Relaxed structures: Rb2SrZn2S4

In Rb2SrZn2S4, a fraction x of the S atoms was replaced by Se. Every composition used one cell of 9 atoms with 4 of these sites, and the atoms and the lattice relaxed.

Rb2SrZn2S4 (C2/m), relaxed in r2SCAN (VASP):
{"group": "C2/m", "cell": {"a": 15.796, "b": 4.072, "c": 7.99, "beta": 111.2}, "sites": [["Rb", "4i", 0.1258, 0, 0.5461], ["S", "4i", 0.0292, 0.5, 0.7625], ["S", "4i", 0.2088, 0, 0.1542], ["Sr", "2a", 0, 0, 0], ["Zn", "4i", 0.1726, 0.5, 0.9697]]}

Rb2SrZn2SeS3 (Cm), relaxed in PBEsol (VASP):
{"group": "Cm", "cell": {"a": 15.824, "b": 4.065, "c": 7.919, "beta": 110.83}, "sites": [["Rb", "2a", 0.1262, 0, 0.5471], ["Rb", "2a", 0.3796, 0.5, 0.4537], ["S", "2a", 0.0292, 0.5, 0.7588], ["S", "2a", 0.2902, 0.5, 0.8448], ["S", "2a", 0.4708, 0, 0.2339], ["Se", "2a", 0.2083, 0, 0.1716], ["Sr", "2a", 0.4966, 0.5, 0.9941], ["Zn", "2a", 0.171, 0.5, 0.9681], ["Zn", "2a", 0.3282, 0, 0.0279]]}

Rb2SrZn2Se2S2 (Cm), relaxed in PBEsol (VASP):
{"group": "Cm", "cell": {"a": 15.882, "b": 4.106, "c": 8.049, "beta": 110.96}, "sites": [["Rb", "2a", 0.1237, 0, 0.5449], ["Rb", "2a", 0.3715, 0.5, 0.4453], ["S", "2a", 0.21, 0, 0.1542], ["S", "2a", 0.4708, 0, 0.2415], ["Se", "2a", 0.0246, 0.5, 0.7572], ["Se", "2a", 0.2927, 0.5, 0.8349], ["Sr", "2a", 0.0037, 0, 0.014], ["Zn", "2a", 0.1736, 0.5, 0.9749], ["Zn", "2a", 0.3294, 0, 0.0332]]}

Rb2SrZn2Se3S (Cm), relaxed in PBEsol (VASP):
{"group": "Cm", "cell": {"a": 15.981, "b": 4.15, "c": 8.226, "beta": 111.64}, "sites": [["Rb", "2a", 0.1248, 0, 0.5573], ["Rb", "2a", 0.368, 0.5, 0.4448], ["S", "2a", 0.2099, 0, 0.145], ["Se", "2a", 0.0234, 0.5, 0.7576], ["Se", "2a", 0.2924, 0.5, 0.8363], ["Se", "2a", 0.4757, 0, 0.2505], ["Sr", "2a", 0.0045, 0, 0.0077], ["Zn", "2a", 0.1733, 0.5, 0.9715], ["Zn", "2a", 0.3279, 0, 0.0292]]}

Rb2SrZn2Se4 (C2/m), relaxed in PBEsol (VASP):
{"group": "C2/m", "cell": {"a": 16.162, "b": 4.187, "c": 8.164, "beta": 110.55}, "sites": [["Rb", "4i", 0.1265, 0, 0.5488], ["Se", "4i", 0.0267, 0.5, 0.7552], ["Se", "4i", 0.2086, 0, 0.1635], ["Sr", "2a", 0, 0, 0], ["Zn", "4i", 0.1719, 0.5, 0.972]]}
